Crystal record: Ti3Bi2 (R-3m)

The starting structure is a calculated one, made by putting other elements into a structure from the Materials Project or the Crystallography Open Database and relaxing it with the learned potential PET-OMat.

How was it computed?
The geometry is from r2SCAN (our DFT code, 500 eV cutoff) under symmetry constraints. Values from the hybrid HSE06 (our DFT code) and PBEsol (our DFT code) follow a separate relaxation.

Computing times, on virtual CPUs of a shared AMD EPYC server
Method | k-points | One run
r2SCAN (our DFT code) | 6×6×6 | 43 s on 1 CPU
r2SCAN (VASP) | 6×6×6 | not given
PBEsol (our DFT code) | 6×6×6 | 35 s on 1 CPU
r2SCAN+rVV10 (our DFT code) | 6×6×6 | 38 s on 1 CPU
OFR2 (VASP) | 6×6×6 | not given
HSE06 (our DFT code) | 6×6×6 | 37 s on 8 CPUs
PBEsol+DMFT (w2dynamics) | 8×8×8 | not given
One run is the wall time to compute the 10-atom cell from scratch, at fixed geometry with those k-points, plus any analysis of its bands, orbitals and charges, which differs between methods. DMFT's k-points and times are for primitive cells, which can have fewer atoms, and one run covers its bands and all the iterations of its loop.

HSE06 tends to make a metal's bands too wide and its moments too large, so a GGA is often nearer to measurement. The density of states is a broadened average over interpolated bands, and can be 20% or more from the value at the Fermi level itself.

Where are the atoms?
The crystal is trigonal (R-3m). Its primitive cell in fractional coordinates:
a, b, c = 5.947, 5.947, 7.765 Å; α, β, γ = 112.52°, 112.52°, 60°
Ti 0.3819 0.8942 0.6581
Ti 0.6181 0.1058 0.3419
Ti 0.3819 0.3819 0.6581
Ti 0.6181 0.6181 0.3419
Ti 0.8942 0.3819 0.6581
Ti 0.1058 0.6181 0.3419
Bi 0.0982 0.0982 0.2945
Bi 0.9018 0.9018 0.7055
Bi 0.3335 0.3335 0.0005
Bi 0.6665 0.6665 0.9995

What does the calculation predict?
Property | Method and value
Formation energy (eV/atom) | r2SCAN gives −0.233, HSE06 gives −0.232, PBEsol gives −0.244
Volume per atom (Å³) | r2SCAN gives 21.33, HSE06 gives 20.95, PBEsol gives 20.63
Bulk modulus (GPa) | PBEsol gives 90
Density of states at E_F (states/eV per atom) | r2SCAN gives 0.69, HSE06 gives 0.48, PBEsol gives 0.68
Shear modulus (GPa) | PBEsol gives 39

It has no band gap in r2SCAN, and the states at the Fermi level are mainly Ti d. It has none in HSE06 either. Dynamical mean-field theory (PBEsol+DMFT in w2dynamics; U = 3.7 eV and J = 0.57 eV on Ti d) describes the paramagnet at 600 K. Such results depend on U and J. The paramagnet is a Fermi liquid. It has a mass enhancement of 1.3 and no large unscreened d moment.

What is known of its stability?
At 0 K, r2SCAN finds no imaginary vibration at the zone centre.